Crystal record: RuTaNbO6 (C2/m)

RuTaNbO6 was derived from TiTaNbO6 (C2/m; itself made from Ta2TiO6 by substitution) by replacing Ti by Ru.

Structure relaxed by PBEsol in our DFT code. Also run on that structure: r2SCAN (VASP). Relaxed separately: the machine-learned potential SevenNet-0.

Computing times, on virtual CPUs of a shared Intel Xeon (Granite Rapids) server
Method | k-points | One run
PBEsol (our DFT code) | 6×6×5 | 2.8 min on 1 CPU
r2SCAN (VASP) | 6×6×5 | not given
HSE03 (our DFT code) | 3×3×3 | 2.5 min on 4 CPUs
SevenNet-0 | n/a | under 1 s on 1 CPU
One run is the wall time to compute the 18-atom cell from scratch, at fixed geometry with those k-points, plus any analysis of its bands, orbitals and charges, which differs between methods.

A machine-learned potential finds that this structure, once disturbed, distorts and gains at least 13 meV per atom. The density of states is a broadened average over interpolated bands, and can be 20% or more from the value at the Fermi level itself. The orbitals' densities at the program's own Fermi level add up to more than the PBEsol density of states. Two such values in three are over 10% too low, and some by half.

The crystal is monoclinic (C2/m). Its primitive cell in POSCAR format:
RuTaNbO6
1.0
4.4921 -3.363 -0.0044
4.4921 3.363 -0.0044
-3.0598 0 6.7256
O Ru Nb Ta
12 2 2 2
Direct
0.7714 0.7714 0.9838
0.4368 0.4368 0.6288
0.0884 0.0884 0.2961
0.5632 0.5632 0.3712
0.2286 0.2286 0.0162
0.9116 0.9116 0.7039
0.0305 0.6305 0.3394
0.7006 0.2994 0
0.3695 0.9695 0.6606
0.6305 0.0305 0.3394
0.2994 0.7006 0
0.9695 0.3695 0.6606
0.6734 0.6734 0.6749
0.3266 0.3266 0.3251
0.6658 0.6658 0.1841
0.3342 0.3342 0.8159
0 0 0.5
0 0 0

Formation energy (eV/atom): PBEsol gives −2.218
Volume per atom (Å³): PBEsol gives 11.28, SevenNet-0 gives 11.78
Bulk modulus (GPa): SevenNet-0 gives 220
Density of states within 0.4 eV of E_F (states/eV per atom): PBEsol gives 0.39, r2SCAN gives 0.34

It has no band gap in PBEsol.

At 0 K, SevenNet-0 finds a vibration that is very soft or unstable.